Relaxed structures: Ta2W2S7Se

Sheets with different numbers of (100) layers were taken from layered Ta2W2S7Se, stacked as in the bulk. Indices refer to the conventional cell of the ordered crystal (Cm). Each sheet stands free in vacuum, and its atoms and in-plane lattice relaxed.

A sheet of Ta2W2S7Se (Cm), 1 layer, relaxed in r2SCAN+D3(BJ):
12
Lattice="11.3123 0 0 0 3.2636 0 0 0 16.3324" pbc="T T F"
Se 3.825 0 6.49
S 9.343 0 6.703
S 6.606 1.632 6.715
S 0.879 1.632 6.75
W 4.735 1.632 8.227
Ta 1.99 0 8.26
W 7.495 0 8.262
Ta 10.251 1.632 8.276
S 3.849 0 9.786
S 9.327 0 9.842
S 0.896 1.632 9.784
S 6.569 1.632 9.791

A sheet of Ta2W2S7Se (Cm), 1 layer, relaxed in rVV10:
12
Lattice="11.4531 0 0 0 3.3033 0 0 0 16.3324" pbc="T T F"
Se 3.867 0 6.458
S 9.462 0 6.681
S 0.893 1.652 6.728
S 6.69 1.652 6.691
W 4.795 1.652 8.227
Ta 2.002 0 8.264
W 7.59 0 8.263
Ta 10.384 1.652 8.277
S 3.893 0 9.806
S 0.909 1.652 9.811
S 6.652 1.652 9.815
S 9.446 0 9.866

A sheet of Ta2W2S7Se (Cm), 2 layers, relaxed in r2SCAN+D3(BJ):
24
Lattice="11.306 0 0 0 3.2607 0 0 0 22.5368" pbc="T T F"
Se 3.828 0 6.503
S 9.336 0 6.691
S 0.892 1.63 6.748
S 6.601 1.63 6.726
W 4.733 1.63 8.244
Ta 1.993 0 8.271
W 7.497 0 8.268
Ta 10.255 1.63 8.263
S 3.844 0 9.803
S 9.343 0 9.826
S 0.896 1.63 9.786
S 6.572 1.63 9.797
Se 8.502 1.63 12.717
S 11.278 0 12.907
S 2.721 1.63 12.883
S 5.578 0 12.958
W 9.419 0 14.439
W 0.873 1.63 14.445
Ta 3.627 0 14.46
Ta 6.673 1.63 14.479
S 5.57 0 15.994
S 11.266 0 15.984
S 2.703 1.63 16.027
S 8.537 1.63 16.005

A sheet of Ta2W2S7Se (Cm), 2 layers, relaxed in rVV10:
24
Lattice="11.4563 0 0 0 3.3034 0 0 0 22.5368" pbc="T T F"
Se 3.87 0 6.465
S 9.458 0 6.653
S 0.905 1.652 6.711
S 6.685 1.652 6.691
W 4.795 1.652 8.235
Ta 10.396 1.652 8.246
Ta 1.997 0 8.263
W 7.595 0 8.256
S 3.885 0 9.811
S 9.47 0 9.831
S 0.906 1.652 9.802
S 6.659 1.652 9.81
Se 8.613 1.652 12.703
S 5.66 0 12.947
S 11.433 0 12.896
S 2.765 1.652 12.872
Ta 3.685 0 14.473
W 9.552 0 14.453
W 0.891 1.652 14.457
Ta 6.747 1.652 14.497
S 5.65 0 16.035
S 11.423 0 16.021
S 8.65 1.652 16.036
S 2.746 1.652 16.061
